Trigonal Ba3CaSi8 from first principles

This crystal was modelled from BaSi2 (P4332) by replacing 25% of the Ba by Ca in an ordered pattern.

Our DFT code relaxed the cell in r2SCAN, with our DFT code's soft PAW datasets, plane waves to 500 eV, Gaussian smearing of 0.1 eV. A copy was also relaxed with the hybrid HSE06 (our DFT code), PBEsol (our DFT code) and the machine-learned potential MACE-MPA-0.

Computing times, on virtual CPUs of a shared AMD EPYC server
Method | k-points | One run
r2SCAN (our DFT code) | 5×5×5 | 63 s on 1 CPU
PBEsol (our DFT code) | 5×5×5 | 38 s on 1 CPU
rMGGAC (VASP) | 5×5×5 | not given
SCAN (GPAW) | 5×5×5 | not given
HSE06 (our DFT code) | 5×5×5 | 90 s on 4 CPUs
HISS (our DFT code) | 5×5×5 | 78 s on 4 CPUs
MACE-MPA-0 | n/a | under 1 s on 1 CPU
One run is the wall time to compute the 12-atom cell from scratch, at fixed geometry with those k-points, plus any analysis of its bands, orbitals and charges, which differs between methods.

Trigonal, R32 (No. 155, hexagonal axes), with a = 9.367 Å, c = 11.582 Å
Si 6c (0, 0, 0.2812), 18f (0.3813, 0.1115, 0.0684)
Ca 3a (0, 0, 0)
Ba 9e (0, 0.7512, 1/2)

At 0 K, r2SCAN finds no imaginary vibration at the zone centre. Its r2SCAN energy of mixing from BaSi2 and CaSi2 in the P4332 structure is +6 meV/atom.

Property | r2SCAN | HSE06 | PBEsol | MACE-MPA-0
Band gap (eV) | 0.09 | 0.22 | 0.00 | n/a
Formation energy (eV/atom) | −0.416 | −0.368 | −0.416 | −0.340
Volume per atom (Å³) | 24.44 | 24.26 | 23.70 | 24.43
Bulk modulus (GPa) | n/a | 60 | 60 | 60
Shear modulus (GPa) | n/a | 38 | 33 | 21
Debye temperature from elasticity (K) | n/a | 360 | 335 | 270

The r2SCAN gap is so narrow that the bands may be crossed or inverted.